Relaxed structures: Ce2TaPO8

In Ce2TaPO8, every Ce atom was replaced by Y, Lu or Bi. Each began in the structure of Ce2TaPO8, and the atoms and the lattice relaxed within its symmetry.

Y2TaPO8 (Cm), held on the lattice of Ce2TaPO8, relaxed in PBE:
{"group": "Cm", "cell": {"a": 14.361, "b": 3.922, "c": 5.318, "beta": 93.91}, "sites": [["O", "2a", 0.0053, 0.5, 0.937], ["O", "2a", 0.0833, 0, 0.2458], ["O", "2a", 0.1552, 0.5, 0.6018], ["O", "2a", 0.2028, 0.5, 0.1059], ["O", "2a", 0.3089, 0, 0.5606], ["O", "2a", 0.342, 0, 0.0122], ["O", "2a", 0.4, 0.5, 0.7267], ["O", "2a", 0.4646, 0, 0.4712], ["P", "2a", 0.4093, 0, 0.7622], ["Ta", "2a", 0.0841, 0.5, 0.2875], ["Y", "2a", 0.1938, 0, 0.8378], ["Y", "2a", 0.3506, 0.5, 0.318]]}
